Relaxed structures: BaSrCaFeO5

Hydrostatic pressure was applied to BaSrCaFeO5. The atoms and the lattice relaxed at each pressure.

BaSrCaFeO5 (Imm2), spin-polarized, relaxed in PBEsol:
{"group": "Imm2", "cell": {"a": 3.773, "b": 5.776, "c": 11.163}, "sites": [["Ba", "2a", 0, 0, 0.9978], ["Ca", "2b", 0, 0.5, 0.2088], ["Fe", "2a", 0, 0, 0.5012], ["O", "2b", 0, 0.5, 0.0036], ["O", "4d", 0, 0.2236, 0.6261], ["O", "4d", 0, 0.2358, 0.3745], ["Sr", "2b", 0, 0.5, 0.7874]]}

BaSrCaFeO5 (Imm2), at 2 GPa, spin-polarized, relaxed in PBEsol:
{"group": "Imm2", "cell": {"a": 3.753, "b": 5.742, "c": 11.106}, "sites": [["Ba", "2a", 0, 0, 0.998], ["Ca", "2b", 0, 0.5, 0.2094], ["Fe", "2a", 0, 0, 0.5011], ["O", "2b", 0, 0.5, 0.0036], ["O", "4d", 0, 0.2241, 0.6262], ["O", "4d", 0, 0.2366, 0.3742], ["Sr", "2b", 0, 0.5, 0.7871]]}

BaSrCaFeO5 (Imm2), at 2 GPa, spin-polarized, relaxed in r2SCAN (doubtful):
{"group": "Imm2", "cell": {"a": 3.768, "b": 5.852, "c": 11.334}, "sites": [["Ba", "2a", 0, 0, 0.9975], ["Ca", "2b", 0, 0.5, 0.2097], ["Fe", "2a", 0, 0, 0.5015], ["O", "2b", 0, 0.5, 0.0035], ["O", "4d", 0, 0.2253, 0.6278], ["O", "4d", 0, 0.2383, 0.3727], ["Sr", "2b", 0, 0.5, 0.7868]]}

BaSrCaFeO5 (Imm2), at 2 GPa, spin-polarized, relaxed in HSE06:
{"group": "Imm2", "cell": {"a": 3.836, "b": 5.793, "c": 11.113}, "sites": [["Ba", "2a", 0, 0, 0.9974], ["Ca", "2b", 0, 0.5, 0.2086], ["Fe", "2a", 0, 0, 0.5013], ["O", "2b", 0, 0.5, 0.0037], ["O", "4d", 0, 0.2235, 0.6261], ["O", "4d", 0, 0.2353, 0.3744], ["Sr", "2b", 0, 0.5, 0.7881]]}

BaSrCaFeO5 (Imm2), at 4 GPa, spin-polarized, relaxed in PBEsol:
{"group": "Imm2", "cell": {"a": 3.735, "b": 5.712, "c": 11.055}, "sites": [["Ba", "2a", 0, 0, 0.9983], ["Ca", "2b", 0, 0.5, 0.2099], ["Fe", "2a", 0, 0, 0.5009], ["O", "2b", 0, 0.5, 0.0035], ["O", "4d", 0, 0.2246, 0.6264], ["O", "4d", 0, 0.2373, 0.3739], ["Sr", "2b", 0, 0.5, 0.7868]]}

BaSrCaFeO5 (Imm2), at 4 GPa, spin-polarized, relaxed in r2SCAN (doubtful):
{"group": "Imm2", "cell": {"a": 3.744, "b": 5.823, "c": 11.286}, "sites": [["Ba", "2a", 0, 0, 0.9978], ["Ca", "2b", 0, 0.5, 0.2102], ["Fe", "2a", 0, 0, 0.5013], ["O", "2b", 0, 0.5, 0.0034], ["O", "4d", 0, 0.2258, 0.628], ["O", "4d", 0, 0.239, 0.3724], ["Sr", "2b", 0, 0.5, 0.7865]]}

BaSrCaFeO5 (Imm2), at 4 GPa, spin-polarized, relaxed in HSE06:
{"group": "Imm2", "cell": {"a": 3.778, "b": 5.772, "c": 11.06}, "sites": [["Ba", "2a", 0, 0, 0.9978], ["Ca", "2b", 0, 0.5, 0.2096], ["Fe", "2a", 0, 0, 0.5011], ["O", "2b", 0, 0.5, 0.0038], ["O", "4d", 0, 0.2235, 0.6256], ["O", "4d", 0, 0.2357, 0.3746], ["Sr", "2b", 0, 0.5, 0.7872]]}

BaSrCaFeO5 (Imm2), at 8 GPa, spin-polarized, relaxed in PBEsol:
{"group": "Imm2", "cell": {"a": 3.657, "b": 5.67, "c": 10.991}, "sites": [["Ba", "2a", 0, 0, 0.9988], ["Ca", "2b", 0, 0.5, 0.211], ["Fe", "2a", 0, 0, 0.5007], ["O", "2b", 0, 0.5, 0.0035], ["O", "4d", 0, 0.225, 0.6265], ["O", "4d", 0, 0.2385, 0.3737], ["Sr", "2b", 0, 0.5, 0.7857]]}
